Crystal record: Mn2FeNi3 (Pmmm)

The starting structure is that of NiMn (P4/mmm), with 1/3 of the Mn replaced by Fe in one ordered arrangement.

How was it computed?
We optimised the atoms and lattice with plane-wave PBEsol in VASP, keeping the symmetry. We then ran LAK (VASP) on the result. For comparison we relaxed it with the machine-learned potential PET-OMat-S.

Computing times, on virtual CPUs of a shared server
Method | k-points | One run
PBEsol (VASP) | 15×12×5 | 3.9 min on 4 CPUs
LAK (VASP) | 15×12×5 | 9.9 min on 8 CPUs
PET-OMat-S | n/a | under 1 s on 1 CPU
One run is the wall time to compute the 6-atom cell from scratch, at fixed geometry with those k-points, plus any analysis of its bands, orbitals and charges, which differs between methods.

The formation energy's elemental references include antiferromagnetic fcc Mn. Bulk Mn2FeNi3 was computed with parallel spins. At its relaxed geometry under PBEsol, one antiparallel start ends within 15 meV per magnetic atom, so the true order is left open.

Where are the atoms?
The crystal is orthorhombic (Pmmm). Its primitive cell in extended XYZ format, in Å:
6
Lattice="0 2.6277 0 3.3266 0 0 0 0 -7.8367" pbc="T T T"
Mn 0 0 -5.254
Mn 0 0 -2.583
Fe 0 0 0
Ni 1.663 1.314 -6.57
Ni 1.663 1.314 -3.918
Ni 1.663 1.314 -1.267

What is known of its stability?
At 0 K, PET-OMat-S finds no imaginary vibration in a supercell of 48 atoms. In PBEsol it is unstable against its elements.

What does the calculation predict?
Formation energy (eV/atom): PBEsol gives 0.051, PET-OMat-S gives −0.030
Spin moment per atom (μB): PBEsol gives 1.90, LAK gives 2.09
Volume per atom (Å³): PBEsol gives 11.42, PET-OMat-S gives 11.89
Bulk modulus (GPa): PET-OMat-S gives 138

It has no band gap in PBEsol, and the states at the Fermi level are mainly Mn d, Ni d and Fe d. PBEsol in the program GPAW has no result, as it relaxes the parent to another structure.